Computed properties of FePS4 (C2/m)

This crystal was modelled from MnPSe4 (C2/m) by replacing Mn by Fe, then replacing Se by S.

Method
VASP relaxed the cell in r2SCAN+rVV10, with PBE PAW potentials (P, S, Fe), a 450 eV cutoff, Gaussian smearing of 0.1 eV. That geometry also served for the hybrid HSE06 (VASP) and PBEsol+SOC (VASP). A copy was also relaxed with rev-vdW-DF2 (VASP).

Computing times, on virtual CPUs of a shared Intel Xeon server
Method | k-points | One run
r2SCAN+rVV10 (VASP) | 11×7×11 | not given
rev-vdW-DF2 (VASP) | 11×7×11 | not given
PBEsol+SOC (VASP) | 11×7×11 | not given
r2SCAN-L (VASP) | 11×7×11 | not given
HSE06 (VASP) | 6×4×6 | not given
PBEsol+DMFT (w2dynamics) | 12×6×12 | 7.8 min on 8 CPUs
One run is the wall time to compute the 6-atom cell from scratch, at fixed geometry with those k-points, plus any analysis of its bands, orbitals and charges, which differs between methods. DMFT's k-points and times are for primitive cells, which can have fewer atoms, and one run covers its bands and all the iterations of its loop.

The formation energy's elemental references include orthorhombic P and the S8 molecule. The density of states is a broadened average over interpolated bands, and can be 20% or more from the value at the Fermi level itself. Bulk FePS4 was computed with parallel spins. At its relaxed geometry under rev-vdW-DF2, one antiparallel start ends about 55 meV per magnetic atom higher, and no other order was tried. A review of the runs doubts the band gap from HSE06 (VASP), as the run may have ended in a false, metastable or unconverged electronic or spin state.

Structure
The crystal is monoclinic, C2/m (No. 12), with a = 11.495 Å, b = 3.219 Å, c = 5.711 Å, β = 99.8°. Its sites are P 2d (0, 1/2, 1/2); Fe 2a (0, 0, 0); S 4i (0.1124, 0, 0.367), 4i (0.3913, 0, 0.139).

Properties
Property | Method and value
Band gap (eV) | r2SCAN+rVV10 gives 0.10, HSE06 gives 1.33, rev-vdW-DF2 gives 0.00, PBEsol+SOC gives 0.00
Formation energy (eV/atom) | r2SCAN+rVV10 gives −0.407, rev-vdW-DF2 gives −0.444
Spin moment per atom (μB) | r2SCAN+rVV10 gives 0.17, HSE06 gives 0.17, rev-vdW-DF2 gives 0.17, PBEsol+SOC gives 0.17
Volume per atom (Å³) | r2SCAN+rVV10 gives 17.35, rev-vdW-DF2 gives 17.12
Density of states at E_F (states/eV per atom) | rev-vdW-DF2 gives 0.34, PBEsol+SOC gives 0.34

The r2SCAN+rVV10 gap is so narrow that the bands may be crossed or inverted. r2SCAN-L in the program VASP disagrees on the density of states at E_F, giving 0.14 states/eV per atom. Dynamical mean-field theory (PBEsol+DMFT in w2dynamics; U = 6.6 eV and J = 0.82 eV on Fe d; a static U of 2 eV on P p and 3 eV on S p) describes the paramagnet at 600 K. Such results depend on U and J, and some true Mott insulators stay metals. The paramagnet is a metal whose quasiparticles are damped, so its mass enhancement is rough. It has a mass enhancement of 4.2 and unscreened d moments of up to 1.0 μB.